Relaxed structures: VTe3

Hydrostatic pressure was applied to VTe3. The atoms and the lattice relaxed at each pressure.

VTe3 (Cmcm), relaxed in rev-vdW-DF2 (VASP):
{"group": "Cmcm", "cell": {"a": 3.534, "b": 13.081, "c": 8.499}, "sites": [["Te", "4c", 0, 0.4195, 0.25], ["Te", "8f", 0, 0.1491, 0.0658], ["V", "4c", 0, 0.2363, 0.75]]}

VTe3 (Cmcm), at 0.5 GPa, relaxed in r2SCAN+D3(BJ) (VASP):
{"group": "Cmcm", "cell": {"a": 3.523, "b": 13.089, "c": 8.43}, "sites": [["Te", "4c", 0, 0.4162, 0.25], ["Te", "8f", 0, 0.149, 0.0662], ["V", "4c", 0, 0.2379, 0.75]]}

VTe3 (Cmcm), at 0.5 GPa, relaxed in rev-vdW-DF2 (VASP):
{"group": "Cmcm", "cell": {"a": 3.525, "b": 12.995, "c": 8.483}, "sites": [["Te", "4c", 0, 0.4208, 0.25], ["Te", "8f", 0, 0.1486, 0.0656], ["V", "4c", 0, 0.236, 0.75]]}

VTe3 (Cmcm), at 1 GPa, relaxed in r2SCAN+D3(BJ) (VASP):
{"group": "Cmcm", "cell": {"a": 3.514, "b": 13.003, "c": 8.416}, "sites": [["Te", "4c", 0, 0.4176, 0.25], ["Te", "8f", 0, 0.1487, 0.0661], ["V", "4c", 0, 0.2376, 0.75]]}

VTe3 (Cmcm), at 1 GPa, relaxed in rev-vdW-DF2 (VASP):
{"group": "Cmcm", "cell": {"a": 3.516, "b": 12.92, "c": 8.468}, "sites": [["Te", "4c", 0, 0.422, 0.25], ["Te", "8f", 0, 0.1482, 0.0654], ["V", "4c", 0, 0.2357, 0.75]]}

VTe3 (Cmcm), at 2 GPa, relaxed in r2SCAN+D3(BJ) (VASP):
{"group": "Cmcm", "cell": {"a": 3.498, "b": 12.859, "c": 8.388}, "sites": [["Te", "4c", 0, 0.4198, 0.25], ["Te", "8f", 0, 0.148, 0.0657], ["V", "4c", 0, 0.237, 0.75]]}

VTe3 (Cmcm), at 2 GPa, relaxed in rev-vdW-DF2 (VASP):
{"group": "Cmcm", "cell": {"a": 3.499, "b": 12.792, "c": 8.439}, "sites": [["Te", "4c", 0, 0.4239, 0.25], ["Te", "8f", 0, 0.1476, 0.0651], ["V", "4c", 0, 0.2352, 0.75]]}
